Relaxed structures: GeBi2Se4

One point defect at a time was put into strained GeBi2Se4: Ge-on-Bi antisite; Se-on-Bi antisite. The perfect cell has 28 atoms. Its lattice was held, and the atoms relaxed.

GeBi2Se4 (R-3m), under +0.8% of biaxial strain in the (0001) plane (on the ordered crystal's own axes), relaxed in PBEsol (GPAW):
{"group": "R-3m", "cell": {"a": 3.89, "c": 39.627}, "sites": [["Bi", "6c", 0, 0, 0.1319], ["Ge", "3a", 0, 0, 0], ["Se", "6c", 0, 0, 0.2963], ["Se", "6c", 0, 0, 0.4203]]}

A neutral Ge-on-Bi antisite in GeBi2Se4 (R-3m), under +0.8% of biaxial strain in the (0001) plane (on the ordered crystal's own axes), 28-atom cell, relaxed in PBEsol (GPAW):
{"group": "R3m", "cell": {"a": 7.78, "c": 39.627}, "sites": [["Bi", "3a", 0, 0, 0.1326], ["Bi", "9b", 0.176, 0.352, 0.1999], ["Bi", "9b", 0.1767, 0.3533, 0.4658], ["Ge", "3a", 0, 0, 0.0018], ["Ge", "3a", 0, 0, 0.872], ["Ge", "9b", 0.0027, 0.5013, 0.9998], ["Se", "3a", 0, 0, 0.2982], ["Se", "3a", 0, 0, 0.4273], ["Se", "3a", 0, 0, 0.5831], ["Se", "3a", 0, 0, 0.7053], ["Se", "9b", 0.0011, 0.5005, 0.2967], ["Se", "9b", 0.0017, 0.5009, 0.7048], ["Se", "9b", 0.0167, 0.5083, 0.574], ["Se", "9b", 0.1674, 0.3348, 0.7522]]}

A neutral Se-on-Bi antisite in GeBi2Se4 (R-3m), under +0.8% of biaxial strain in the (0001) plane (on the ordered crystal's own axes), 28-atom cell, relaxed in PBEsol (GPAW):
{"group": "R3m", "cell": {"a": 7.78, "c": 39.627}, "sites": [["Bi", "3a", 0, 0, 0.1327], ["Bi", "9b", 0.0069, 0.5034, 0.1327], ["Bi", "9b", 0.0116, 0.5058, 0.8732], ["Ge", "3a", 0, 0, 0.9992], ["Ge", "9b", 0.0045, 0.5023, 0.0004], ["Se", "3a", 0, 0, 0.298], ["Se", "3a", 0, 0, 0.4182], ["Se", "3a", 0, 0, 0.5809], ["Se", "3a", 0, 0, 0.7058], ["Se", "3a", 0, 0, 0.8433], ["Se", "9b", 0.0024, 0.5012, 0.2968], ["Se", "9b", 0.0042, 0.5021, 0.4227], ["Se", "9b", 0.0067, 0.5033, 0.7029], ["Se", "9b", 0.0176, 0.5088, 0.5787]]}
